Relaxed structures: Cs3BrI2

Biaxial strain was applied to Cs3BrI2 in the (001) plane. Positive strain is tensile. The atoms and the rest of the lattice relaxed, so that the only stress is the imposed one.

Cs3BrI2 (P4/mmm), +0.5% biaxial strain in the (001) plane, relaxed in PBEsol (GPAW):
{"group": "P4/mmm", "cell": {"a": 4.444, "c": 13.264}, "sites": [["Br", "1c", 0.5, 0.5, 0], ["Cs", "1b", 0, 0, 0.5], ["Cs", "2g", 0, 0, 0.1558], ["I", "2h", 0.5, 0.5, 0.3283]]}

Cs3BrI2 (P4/mmm), +1% biaxial strain in the (001) plane, relaxed in PBEsol (GPAW):
{"group": "P4/mmm", "cell": {"a": 4.466, "c": 13.231}, "sites": [["Br", "1c", 0.5, 0.5, 0], ["Cs", "1b", 0, 0, 0.5], ["Cs", "2g", 0, 0, 0.1559], ["I", "2h", 0.5, 0.5, 0.3284]]}

Cs3BrI2 (P4/mmm), +1.5% biaxial strain in the (001) plane, relaxed in PBEsol (GPAW):
{"group": "P4/mmm", "cell": {"a": 4.489, "c": 13.2}, "sites": [["Br", "1c", 0.5, 0.5, 0], ["Cs", "1b", 0, 0, 0.5], ["Cs", "2g", 0, 0, 0.1561], ["I", "2h", 0.5, 0.5, 0.3285]]}

Cs3BrI2 (P4/mmm), +1.5% biaxial strain in the (001) plane, other dimensions held, relaxed in PBEsol (GPAW):
{"group": "P4/mmm", "cell": {"a": 4.489, "c": 13.298}, "sites": [["Br", "1c", 0.5, 0.5, 0], ["Cs", "1b", 0, 0, 0.5], ["Cs", "2g", 0, 0, 0.1561], ["I", "2h", 0.5, 0.5, 0.3285]]}
